Relaxed structures: ZrNbMo

In ZrNbMo, every Nb atom was replaced by Ti, V or Hf. Each began in the structure of ZrNbMo, and the atoms and the lattice relaxed within its symmetry.

ZrNbMo (P3m1), relaxed in PBEsol (our DFT code):
{"group": "P3m1", "cell": {"a": 4.551, "c": 2.992}, "sites": [["Mo", "1c", "2/3", "1/3", 0.6665], ["Nb", "1b", "1/3", "2/3", 0.382], ["Zr", "1a", 0, 0, 0.0003]]}

ZrNbMo (P3m1), relaxed in optPBE-vdW (VASP):
{"group": "P3m1", "cell": {"a": 4.601, "c": 3.061}, "sites": [["Mo", "1c", "2/3", "1/3", 0.6644], ["Nb", "1b", "1/3", "2/3", 0.3872], ["Zr", "1a", 0, 0, 0.9973]]}

ZrNbMo (P3m1), relaxed in WC (GPAW):
{"group": "P3m1", "cell": {"a": 4.554, "c": 2.999}, "sites": [["Mo", "1c", "2/3", "1/3", 0.6665], ["Nb", "1b", "1/3", "2/3", 0.3825], ["Zr", "1a", 0, 0, 0.9999]]}

ZrNbMo (P3m1), relaxed in r2SCAN+rVV10 (VASP):
{"group": "P3m1", "cell": {"a": 4.576, "c": 3.06}, "sites": [["Mo", "1c", "2/3", "1/3", 0.6642], ["Nb", "1b", "1/3", "2/3", 0.3891], ["Zr", "1a", 0, 0, 0.9956]]}

ZrNbMo (P3m1), relaxed in HSE06 (our DFT code):
{"group": "P3m1", "cell": {"a": 4.519, "c": 3.114}, "sites": [["Mo", "1c", "2/3", "1/3", 0.6623], ["Nb", "1b", "1/3", "2/3", 0.3942], ["Zr", "1a", 0, 0, 0.9924]]}

ZrTiMo (P3m1), relaxed in PBEsol (our DFT code):
{"group": "P3m1", "cell": {"a": 4.533, "c": 2.948}, "sites": [["Mo", "1c", "2/3", "1/3", 0.668], ["Ti", "1b", "1/3", "2/3", 0.4036], ["Zr", "1a", 0, 0, 0.9773]]}

ZrTiMo (P3m1), relaxed in WC (GPAW):
{"group": "P3m1", "cell": {"a": 4.539, "c": 2.949}, "sites": [["Mo", "1c", "2/3", "1/3", 0.6692], ["Ti", "1b", "1/3", "2/3", 0.403], ["Zr", "1a", 0, 0, 0.9767]]}

ZrTiMo (P3m1), relaxed in r2SCAN+rVV10 (VASP):
{"group": "P3m1", "cell": {"a": 4.57, "c": 2.979}, "sites": [["Mo", "1c", "2/3", "1/3", 0.6633], ["Ti", "1b", "1/3", "2/3", 0.4087], ["Zr", "1a", 0, 0, 0.9769]]}

ZrTiMo (P3m1), relaxed in HSE06 (our DFT code):
{"group": "P3m1", "cell": {"a": 4.561, "c": 2.994}, "sites": [["Mo", "1c", "2/3", "1/3", 0.6599], ["Ti", "1b", "1/3", "2/3", 0.417], ["Zr", "1a", 0, 0, 0.972]]}

ZrVMo (P3m1), relaxed in PBEsol (our DFT code):
{"group": "P3m1", "cell": {"a": 4.384, "c": 2.969}, "sites": [["Mo", "1c", "2/3", "1/3", 0.6595], ["V", "1b", "1/3", "2/3", 0.3908], ["Zr", "1a", 0, 0, 0.9986]]}

ZrVMo (P3m1), relaxed in optPBE-vdW (VASP):
{"group": "P3m1", "cell": {"a": 4.43, "c": 3.044}, "sites": [["Mo", "1c", "2/3", "1/3", 0.6541], ["V", "1b", "1/3", "2/3", 0.3947], ["Zr", "1a", 0, 0, 0.0002]]}

ZrVMo (P3m1), relaxed in WC (GPAW):
{"group": "P3m1", "cell": {"a": 4.401, "c": 2.962}, "sites": [["Mo", "1c", "2/3", "1/3", 0.6594], ["V", "1b", "1/3", "2/3", 0.3907], ["Zr", "1a", 0, 0, 0.9988]]}

ZrVMo (P3m1), relaxed in r2SCAN+rVV10 (VASP):
{"group": "P3m1", "cell": {"a": 4.399, "c": 3.026}, "sites": [["Mo", "1c", "2/3", "1/3", 0.654], ["V", "1b", "1/3", "2/3", 0.3952], ["Zr", "1a", 0, 0, 0.9997]]}

ZrVMo (P3m1), relaxed in HSE06 (our DFT code):
{"group": "P3m1", "cell": {"a": 4.344, "c": 3.094}, "sites": [["Mo", "1c", "2/3", "1/3", 0.6463], ["V", "1b", "1/3", "2/3", 0.3989], ["Zr", "1a", 0, 0, 0.0037]]}

ZrHfMo (P3m1), relaxed in PBEsol (our DFT code):
{"group": "P3m1", "cell": {"a": 4.652, "c": 3.045}, "sites": [["Hf", "1b", "1/3", "2/3", 0.3983], ["Mo", "1c", "2/3", "1/3", 0.6846], ["Zr", "1a", 0, 0, 0.9661]]}

ZrHfMo (P3m1), relaxed in WC (GPAW):
{"group": "P3m1", "cell": {"a": 4.662, "c": 3.052}, "sites": [["Hf", "1b", "1/3", "2/3", 0.3979], ["Mo", "1c", "2/3", "1/3", 0.6861], ["Zr", "1a", 0, 0, 0.9649]]}

ZrHfMo (P3m1), relaxed in r2SCAN+rVV10 (VASP):
{"group": "P3m1", "cell": {"a": 4.687, "c": 3.075}, "sites": [["Hf", "1b", "1/3", "2/3", 0.4035], ["Mo", "1c", "2/3", "1/3", 0.6815], ["Zr", "1a", 0, 0, 0.9639]]}

ZrHfMo (P3m1), relaxed in HSE06 (our DFT code):
{"group": "P3m1", "cell": {"a": 4.696, "c": 3.097}, "sites": [["Hf", "1b", "1/3", "2/3", 0.4129], ["Mo", "1c", "2/3", "1/3", 0.6743], ["Zr", "1a", 0, 0, 0.9617]]}

ZrVMo (P3m1), held on the lattice of ZrNbMo, relaxed in r2SCAN (our DFT code):
{"group": "P3m1", "cell": {"a": 4.57, "c": 3.074}, "sites": [["Mo", "1c", "2/3", "1/3", 0.6512], ["V", "1b", "1/3", "2/3", 0.4041], ["Zr", "1a", 0, 0, 0.9937]]}

ZrVMo (P3m1), held on the lattice of ZrNbMo, relaxed in PBEsol (our DFT code):
{"group": "P3m1", "cell": {"a": 4.551, "c": 2.992}, "sites": [["Mo", "1c", "2/3", "1/3", 0.657], ["V", "1b", "1/3", "2/3", 0.3989], ["Zr", "1a", 0, 0, 0.993]]}

ZrVMo (P3m1), held on the lattice of ZrNbMo, relaxed in WC (GPAW):
{"group": "P3m1", "cell": {"a": 4.554, "c": 2.998}, "sites": [["Mo", "1c", "2/3", "1/3", 0.6561], ["V", "1b", "1/3", "2/3", 0.3988], ["Zr", "1a", 0, 0, 0.994]]}

ZrVMo (P3m1), held on the lattice of ZrNbMo, relaxed in r2SCAN+rVV10 (VASP):
{"group": "P3m1", "cell": {"a": 4.576, "c": 3.06}, "sites": [["Mo", "1c", "2/3", "1/3", 0.6511], ["V", "1b", "1/3", "2/3", 0.4036], ["Zr", "1a", 0, 0, 0.9943]]}

ZrVMo (P3m1), held on the lattice of ZrNbMo, relaxed in HSE06 (our DFT code):
{"group": "P3m1", "cell": {"a": 4.519, "c": 3.114}, "sites": [["Mo", "1c", "2/3", "1/3", 0.6442], ["V", "1b", "1/3", "2/3", 0.4066], ["Zr", "1a", 0, 0, 0.9982]]}
